Relaxed structures: HfZrS4

Biaxial strain was applied to HfZrS4 in the (001) plane. Positive strain is tensile. Indices refer to the conventional cell of the ordered crystal (P2/m). On the hexagonal axes of the simpler crystal in which Zr and Hf aren't told apart, (001) is of the type {10-10}. The atoms and the rest of the lattice relaxed, so that the only stress is the imposed one.

HfZrS4 (P2/m), relaxed in rev-vdW-DF2 (Quantum ESPRESSO):
{"group": "P2/m", "cell": {"a": 5.84, "b": 3.643, "c": 6.306, "beta": 90.02}, "sites": [["Hf", "1a", 0, 0, 0], ["S", "2m", 0.2497, 0, 0.6689], ["S", "2n", 0.2489, 0.5, 0.1645], ["Zr", "1f", 0, 0.5, 0.5]]}

HfZrS4 (P2/m), -0.8% biaxial strain in the (001) plane, relaxed in r2SCAN+D3(BJ) (VASP):
{"group": "P2/m", "cell": {"a": 5.804, "b": 3.616, "c": 6.325, "beta": 90.17}, "sites": [["Hf", "1a", 0, 0, 0], ["S", "2m", 0.2488, 0, 0.33], ["S", "2n", 0.2475, 0.5, 0.8365], ["Zr", "1f", 0, 0.5, 0.5]]}

HfZrS4 (P2/m), -0.8% biaxial strain in the (001) plane, relaxed in rev-vdW-DF2 (Quantum ESPRESSO):
{"group": "P2/m", "cell": {"a": 5.794, "b": 3.614, "c": 6.319, "beta": 90.14}, "sites": [["Hf", "1a", 0, 0, 0], ["S", "2m", 0.2523, 0, 0.331], ["S", "2n", 0.2514, 0.5, 0.8354], ["Zr", "1f", 0, 0.5, 0.5]]}

HfZrS4 (P2/m), -1.6% biaxial strain in the (001) plane, relaxed in r2SCAN+D3(BJ) (VASP):
{"group": "P2/m", "cell": {"a": 5.757, "b": 3.587, "c": 6.339, "beta": 90.33}, "sites": [["Hf", "1a", 0, 0, 0], ["S", "2m", 0.2514, 0, 0.3299], ["S", "2n", 0.2499, 0.5, 0.8363], ["Zr", "1f", 0, 0.5, 0.5]]}

HfZrS4 (P2/m), -1.6% biaxial strain in the (001) plane, relaxed in rev-vdW-DF2 (Quantum ESPRESSO):
{"group": "P2/m", "cell": {"a": 5.747, "b": 3.584, "c": 6.333, "beta": 90.31}, "sites": [["Hf", "1a", 0, 0, 0], ["S", "2m", 0.2548, 0, 0.3308], ["S", "2n", 0.254, 0.5, 0.8353], ["Zr", "1f", 0, 0.5, 0.5]]}

HfZrS4 (P2/m), -2.4% biaxial strain in the (001) plane, relaxed in r2SCAN+D3(BJ) (VASP):
{"group": "P2/m", "cell": {"a": 5.71, "b": 3.558, "c": 6.354, "beta": 90.49}, "sites": [["Hf", "1a", 0, 0, 0], ["S", "2m", 0.2539, 0, 0.3298], ["S", "2n", 0.2524, 0.5, 0.8362], ["Zr", "1f", 0, 0.5, 0.5]]}

HfZrS4 (P2/m), -2.4% biaxial strain in the (001) plane, relaxed in rev-vdW-DF2 (Quantum ESPRESSO):
{"group": "P2/m", "cell": {"a": 5.7, "b": 3.555, "c": 6.347, "beta": 90.48}, "sites": [["Hf", "1a", 0, 0, 0], ["S", "2m", 0.2574, 0, 0.3306], ["S", "2n", 0.2565, 0.5, 0.8351], ["Zr", "1f", 0, 0.5, 0.5]]}

HfZrS4 (P2/m), -2.4% biaxial strain in the (001) plane, other dimensions held, relaxed in r2SCAN+D3(BJ) (VASP):
{"group": "P2/m", "cell": {"a": 5.71, "b": 3.558, "c": 6.312, "beta": 90.01}, "sites": [["Hf", "1a", 0, 0, 0], ["S", "2m", 0.2547, 0, 0.6717], ["S", "2n", 0.2533, 0.5, 0.1653], ["Zr", "1f", 0, 0.5, 0.5]]}

HfZrS4 (P2/m), -2.4% biaxial strain in the (001) plane, other dimensions held, relaxed in rev-vdW-DF2 (Quantum ESPRESSO):
{"group": "P2/m", "cell": {"a": 5.7, "b": 3.555, "c": 6.306, "beta": 90.02}, "sites": [["Hf", "1a", 0, 0, 0], ["S", "2m", 0.2583, 0, 0.6708], ["S", "2n", 0.2574, 0.5, 0.1664], ["Zr", "1f", 0, 0.5, 0.5]]}
